Relaxed structures: GeSiCSn

In GeSiCSn, every Si atom was replaced by V, Ta or Pb. Each began in the structure of GeSiCSn, and the atoms and the lattice relaxed within its symmetry.

GeSiCSn (P3m1), unstable to distortion according to a learned potential, relaxed in rev-vdW-DF2 (VASP):
{"group": "P3m1", "cell": {"a": 3.12, "c": 8.278}, "sites": [["C", "1a", 0, 0, 0.4018], ["Ge", "1c", "2/3", "1/3", 0.7687], ["Si", "1c", "2/3", "1/3", 0.4637], ["Sn", "1a", 0, 0, 0.1158]]}

GeSiCSn (P3m1), unstable to distortion according to a learned potential, relaxed in LDA (GPAW):
{"group": "P3m1", "cell": {"a": 3.077, "c": 8.092}, "sites": [["C", "1a", 0, 0, 0.3999], ["Ge", "1c", "2/3", "1/3", 0.7725], ["Si", "1c", "2/3", "1/3", 0.4639], ["Sn", "1a", 0, 0, 0.1136]]}

GeVCSn (P3m1), unstable to distortion according to a learned potential, relaxed in rev-vdW-DF2 (VASP):
{"group": "P3m1", "cell": {"a": 3.139, "c": 8.395}, "sites": [["C", "1a", 0, 0, 0.395], ["Ge", "1c", "2/3", "1/3", 0.7746], ["Sn", "1a", 0, 0, 0.1107], ["V", "1c", "2/3", "1/3", 0.4698]]}

GeVCSn (P3m1), unstable to distortion according to a learned potential, relaxed in LDA (GPAW):
{"group": "P3m1", "cell": {"a": 3.068, "c": 8.21}, "sites": [["C", "1a", 0, 0, 0.3909], ["Ge", "1c", "2/3", "1/3", 0.7787], ["Sn", "1a", 0, 0, 0.1083], ["V", "1c", "2/3", "1/3", 0.4721]]}

GeTaCSn (P3m1), unstable to distortion according to a learned potential, relaxed in rev-vdW-DF2 (VASP):
{"group": "P3m1", "cell": {"a": 3.28, "c": 8.371}, "sites": [["C", "1a", 0, 0, 0.387], ["Ge", "1c", "2/3", "1/3", 0.7954], ["Sn", "1a", 0, 0, 0.0881], ["Ta", "1c", "2/3", "1/3", 0.4796]]}

GeTaCSn (P3m1), unstable to distortion according to a learned potential, relaxed in LDA (GPAW):
{"group": "P3m1", "cell": {"a": 3.213, "c": 8.154}, "sites": [["C", "1a", 0, 0, 0.3811], ["Ge", "1c", "2/3", "1/3", 0.7991], ["Sn", "1a", 0, 0, 0.0888], ["Ta", "1c", "2/3", "1/3", 0.4809]]}

GePbCSn (P3m1), relaxed in rev-vdW-DF2 (VASP):
{"group": "P3m1", "cell": {"a": 4.041, "c": 6.8}, "sites": [["C", "1a", 0, 0, 0.3663], ["Ge", "1c", "2/3", "1/3", 0.8748], ["Pb", "1c", "2/3", "1/3", 0.4679], ["Sn", "1a", 0, 0, 0.041]]}

GePbCSn (P3m1), relaxed in LDA (GPAW):
{"group": "P3m1", "cell": {"a": 3.951, "c": 6.656}, "sites": [["C", "1a", 0, 0, 0.3672], ["Ge", "1c", "2/3", "1/3", 0.8735], ["Pb", "1c", "2/3", "1/3", 0.4682], ["Sn", "1a", 0, 0, 0.041]]}
